Relaxed structures: HfTiSe2Te2

In HfTiSe2Te2, one Te atom in 12 (site 1 of 4) was replaced by As or Sb. All runs used one cell of 36 atoms, in which the atoms and the lattice relaxed.

HfTiSe2Te2 (P3m1), relaxed in rVV10:
{"group": "P3m1", "cell": {"a": 3.798, "c": 25.857}, "sites": [["Hf", "1a", 0, 0, 0.2401], ["Hf", "1a", 0, 0, 0.4959], ["Se", "1b", "1/3", "2/3", 0.0626], ["Se", "1b", "1/3", "2/3", 0.3017], ["Se", "1b", "1/3", "2/3", 0.8185], ["Se", "1c", "2/3", "1/3", 0.1788], ["Te", "1b", "1/3", "2/3", 0.5684], ["Te", "1c", "2/3", "1/3", 0.4232], ["Te", "1c", "2/3", "1/3", 0.6955], ["Te", "1c", "2/3", "1/3", 0.9397], ["Ti", "1a", 0, 0, 0.0099], ["Ti", "1a", 0, 0, 0.7656]]}

HfTiSe2Te2 (P3m1), relaxed in r2SCAN+D3(BJ)-ATM:
{"group": "P3m1", "cell": {"a": 3.76, "c": 25.958}, "sites": [["Hf", "1a", 0, 0, 0.5038], ["Hf", "1a", 0, 0, 0.7599], ["Se", "1b", "1/3", "2/3", 0.8197], ["Se", "1c", "2/3", "1/3", 0.1827], ["Se", "1c", "2/3", "1/3", 0.6998], ["Se", "1c", "2/3", "1/3", 0.9389], ["Te", "1b", "1/3", "2/3", 0.0591], ["Te", "1b", "1/3", "2/3", 0.303], ["Te", "1b", "1/3", "2/3", 0.5748], ["Te", "1c", "2/3", "1/3", 0.4329], ["Ti", "1a", 0, 0, 0.2346], ["Ti", "1a", 0, 0, 0.9906]]}

HfTiSe2Te2 (P3m1), relaxed in HSE06+D3(BJ):
{"group": "P3m1", "cell": {"a": 3.681, "c": 24.656}, "sites": [["Hf", "1a", 0, 0, 0.2408], ["Hf", "1a", 0, 0, 0.4979], ["Se", "1b", "1/3", "2/3", 0.0631], ["Se", "1b", "1/3", "2/3", 0.3051], ["Se", "1b", "1/3", "2/3", 0.8197], ["Se", "1c", "2/3", "1/3", 0.1768], ["Te", "1b", "1/3", "2/3", 0.5731], ["Te", "1c", "2/3", "1/3", 0.4225], ["Te", "1c", "2/3", "1/3", 0.6929], ["Te", "1c", "2/3", "1/3", 0.9364], ["Ti", "1a", 0, 0, 0.0078], ["Ti", "1a", 0, 0, 0.764]]}

As substituting for Te (site 1 of 4) in HfTiSe2Te2 (P3m1), 1 in 12, relaxed in r2SCAN+D3(BJ):
{"group": "P31m", "cell": {"a": 6.475, "c": 25.801}, "sites": [["As", "1a", 0, 0, 0.4315], ["Hf", "3c", 0, 0.6665, 0.2412], ["Hf", "3c", 0, 0.6778, 0.4918], ["Se", "1a", 0, 0, 0.1806], ["Se", "2b", "1/3", "2/3", 0.1806], ["Se", "3c", 0, 0.3324, 0.3018], ["Se", "3c", 0, 0.3332, 0.8183], ["Se", "3c", 0, 0.3333, 0.0624], ["Te", "1a", 0, 0, 0.6965], ["Te", "1a", 0, 0, 0.941], ["Te", "2b", "1/3", "2/3", 0.4217], ["Te", "2b", "1/3", "2/3", 0.6968], ["Te", "2b", "1/3", "2/3", 0.941], ["Te", "3c", 0, 0.3398, 0.5653], ["Ti", "3c", 0, 0.6666, 0.7658], ["Ti", "3c", 0, 0.6667, 0.0102]]}

As substituting for Te (site 1 of 4) in HfTiSe2Te2 (P3m1), 1 in 12, relaxed in rVV10:
{"group": "P31m", "cell": {"a": 6.555, "c": 25.838}, "sites": [["As", "1a", 0, 0, 0.5701], ["Hf", "3c", 0, 0.322, 0.5082], ["Hf", "3c", 0, 0.3336, 0.7587], ["Se", "1a", 0, 0, 0.8203], ["Se", "2b", "1/3", "2/3", 0.8203], ["Se", "3c", 0, 0.6667, 0.9365], ["Se", "3c", 0, 0.6669, 0.1811], ["Se", "3c", 0, 0.6678, 0.6969], ["Te", "1a", 0, 0, 0.0599], ["Te", "1a", 0, 0, 0.3049], ["Te", "2b", "1/3", "2/3", 0.0599], ["Te", "2b", "1/3", "2/3", 0.3046], ["Te", "2b", "1/3", "2/3", 0.5794], ["Te", "3c", 0, 0.6603, 0.4336], ["Ti", "3c", 0, 0.3333, 0.9895], ["Ti", "3c", 0, 0.3336, 0.2344]]}

As substituting for Te (site 1 of 4) in HfTiSe2Te2 (P3m1), 1 in 12, relaxed in r2SCAN+D3(BJ)-ATM:
{"group": "P31m", "cell": {"a": 6.486, "c": 25.991}, "sites": [["As", "1a", 0, 0, 0.5681], ["Hf", "3c", 0, 0.3222, 0.5084], ["Hf", "3c", 0, 0.3335, 0.7589], ["Se", "1a", 0, 0, 0.819], ["Se", "2b", "1/3", "2/3", 0.819], ["Se", "3c", 0, 0.6667, 0.938], ["Se", "3c", 0, 0.6669, 0.182], ["Se", "3c", 0, 0.6675, 0.6988], ["Te", "1a", 0, 0, 0.0585], ["Te", "1a", 0, 0, 0.3028], ["Te", "2b", "1/3", "2/3", 0.0585], ["Te", "2b", "1/3", "2/3", 0.3026], ["Te", "2b", "1/3", "2/3", 0.5779], ["Te", "3c", 0, 0.6602, 0.4354], ["Ti", "3c", 0, 0.3333, 0.9898], ["Ti", "3c", 0, 0.3336, 0.234]]}

As substituting for Te (site 1 of 4) in HfTiSe2Te2 (P3m1), 1 in 12, relaxed in HSE06+D3(BJ):
{"group": "P31m", "cell": {"a": 6.354, "c": 24.628}, "sites": [["As", "1a", 0, 0, 0.5713], ["Hf", "3c", 0, 0.323, 0.5063], ["Hf", "3c", 0, 0.3337, 0.7578], ["Se", "1a", 0, 0, 0.8222], ["Se", "2b", "1/3", "2/3", 0.8222], ["Se", "3c", 0, 0.6667, 0.9359], ["Se", "3c", 0, 0.6669, 0.1801], ["Se", "3c", 0, 0.6684, 0.6933], ["Te", "1a", 0, 0, 0.0632], ["Te", "1a", 0, 0, 0.3078], ["Te", "2b", "1/3", "2/3", 0.0632], ["Te", "2b", "1/3", "2/3", 0.3074], ["Te", "2b", "1/3", "2/3", 0.5801], ["Te", "3c", 0, 0.6607, 0.429], ["Ti", "3c", 0, 0.3333, 0.9915], ["Ti", "3c", 0, 0.3336, 0.236]]}

Sb substituting for Te (site 1 of 4) in HfTiSe2Te2 (P3m1), 1 in 12, relaxed in r2SCAN+D3(BJ):
{"group": "P31m", "cell": {"a": 6.475, "c": 25.859}, "sites": [["Hf", "3c", 0, 0.3294, 0.5045], ["Hf", "3c", 0, 0.3334, 0.7599], ["Sb", "1a", 0, 0, 0.5782], ["Se", "1a", 0, 0, 0.8202], ["Se", "2b", "1/3", "2/3", 0.8203], ["Se", "3c", 0, 0.6666, 0.9381], ["Se", "3c", 0, 0.6669, 0.1817], ["Se", "3c", 0, 0.6671, 0.6993], ["Te", "1a", 0, 0, 0.0593], ["Te", "1a", 0, 0, 0.3031], ["Te", "2b", "1/3", "2/3", 0.0593], ["Te", "2b", "1/3", "2/3", 0.303], ["Te", "2b", "1/3", "2/3", 0.5765], ["Te", "3c", 0, 0.6633, 0.4327], ["Ti", "3c", 0, 0.3333, 0.9903], ["Ti", "3c", 0, 0.3336, 0.2341]]}

Sb substituting for Te (site 1 of 4) in HfTiSe2Te2 (P3m1), 1 in 12, relaxed in rVV10:
{"group": "P31m", "cell": {"a": 6.549, "c": 25.97}, "sites": [["Hf", "3c", 0, 0.3297, 0.5044], ["Hf", "3c", 0, 0.3335, 0.7601], ["Sb", "1a", 0, 0, 0.5799], ["Se", "1a", 0, 0, 0.8214], ["Se", "2b", "1/3", "2/3", 0.8215], ["Se", "3c", 0, 0.6667, 0.9371], ["Se", "3c", 0, 0.6668, 0.1808], ["Se", "3c", 0, 0.6673, 0.6985], ["Te", "1a", 0, 0, 0.06], ["Te", "1a", 0, 0, 0.304], ["Te", "2b", "1/3", "2/3", 0.06], ["Te", "2b", "1/3", "2/3", 0.3038], ["Te", "2b", "1/3", "2/3", 0.5776], ["Te", "3c", 0, 0.6633, 0.4316], ["Ti", "3c", 0, 0.3333, 0.9899], ["Ti", "3c", 0, 0.3335, 0.2338]]}

Sb substituting for Te (site 1 of 4) in HfTiSe2Te2 (P3m1), 1 in 12, relaxed in r2SCAN+D3(BJ)-ATM:
{"group": "P31m", "cell": {"a": 6.487, "c": 26.05}, "sites": [["Hf", "3c", 0, 0.3293, 0.4955], ["Hf", "3c", 0, 0.3334, 0.2401], ["Sb", "1a", 0, 0, 0.4223], ["Se", "1a", 0, 0, 0.1802], ["Se", "2b", "1/3", "2/3", 0.1802], ["Se", "3c", 0, 0.6667, 0.0614], ["Se", "3c", 0, 0.6667, 0.8179], ["Se", "3c", 0, 0.6671, 0.3001], ["Te", "1a", 0, 0, 0.6975], ["Te", "1a", 0, 0, 0.9412], ["Te", "2b", "1/3", "2/3", 0.4241], ["Te", "2b", "1/3", "2/3", 0.6977], ["Te", "2b", "1/3", "2/3", 0.9412], ["Te", "3c", 0, 0.6631, 0.5667], ["Ti", "3c", 0, 0.3333, 0.0097], ["Ti", "3c", 0, 0.3334, 0.766]]}

Sb substituting for Te (site 1 of 4) in HfTiSe2Te2 (P3m1), 1 in 12, relaxed in HSE06+D3(BJ):
{"group": "P31m", "cell": {"a": 6.346, "c": 24.736}, "sites": [["Hf", "3c", 0, 0.3301, 0.5027], ["Hf", "3c", 0, 0.3336, 0.7591], ["Sb", "1a", 0, 0, 0.5808], ["Se", "1a", 0, 0, 0.8232], ["Se", "2b", "1/3", "2/3", 0.8233], ["Se", "3c", 0, 0.6667, 0.9364], ["Se", "3c", 0, 0.6668, 0.1797], ["Se", "3c", 0, 0.6678, 0.6947], ["Te", "1a", 0, 0, 0.0633], ["Te", "1a", 0, 0, 0.3069], ["Te", "2b", "1/3", "2/3", 0.0633], ["Te", "2b", "1/3", "2/3", 0.3067], ["Te", "2b", "1/3", "2/3", 0.5787], ["Te", "3c", 0, 0.6634, 0.4272], ["Ti", "3c", 0, 0.3333, 0.9918], ["Ti", "3c", 0, 0.3334, 0.2355]]}
